Hexagonal Ti4Al3 from first principles

The starting structure is a calculated one from the Open Quantum Materials Database.

How was it computed?
r2SCAN: meta-GGA DFT (our DFT code), gave the structure
HSE06: hybrid DFT (our DFT code), at the r2SCAN geometry
PBEsol: plane-wave DFT (our DFT code), relaxed for itself
PET-MAD-S 1.6: machine-learned potential, relaxed for itself

Computing times, on virtual CPUs of a shared AMD EPYC server
Method | k-points | One run
r2SCAN (our DFT code) | 5×5×7 | 41 s on 1 CPU
r2SCAN (VASP) | 5×5×7 | not given
PBEsol (our DFT code) | 5×5×7 | 26 s on 1 CPU
r2SCAN (our DFT code, second run) | 5×5×7 | 19 s on 1 CPU
HSE06 (our DFT code) | 5×5×7 | 58 s on 6 CPUs
PET-MAD-S 1.6 | n/a | under 1 s on 1 CPU
One run is the wall time to compute the 14-atom cell from scratch, at fixed geometry with those k-points, plus any analysis of its bands, orbitals and charges, which differs between methods.

HSE06 tends to make a metal's bands too wide and its moments too large, so a GGA is often nearer to measurement. The density of states is a broadened average over interpolated bands, and can be 20% or more from the value at the Fermi level itself.

What does the calculation predict?
Property | r2SCAN | HSE06 | PBEsol | PET-MAD-S 1.6
Formation energy (eV/atom) | −0.370 | n/a | −0.339 | −0.340
Volume per atom (Å³) | 16.25 | n/a | 15.96 | 16.38
Bulk modulus (GPa) | n/a | n/a | 119 | 98
Density of states within 0.4 eV of E_F (states/eV per atom) | 0.67 | 0.41 | 0.76 | n/a
Shear modulus (GPa) | n/a | n/a | 67 | 61
Debye temperature from elasticity (K) | n/a | n/a | 536 | 510
Highest phonon at Γ (cm⁻¹) | n/a | n/a | 353 | 342

It has no band gap in r2SCAN, and the states at the Fermi level are mainly Ti d. It has none in HSE06 either. The force field EAM disagrees on the shear modulus, giving 25 GPa.

What is known of its stability?
At 0 K, PBEsol finds no imaginary vibration at the zone centre.

Where are the atoms?
Hexagonal, P63/m (No. 176), with a = 7.624 Å, c = 4.519 Å
Al 6h (0.0842, 0.6157, 1/4)
Ti 2d (2/3, 1/3, 1/4), 6h (0.2312, 0.0191, 1/4)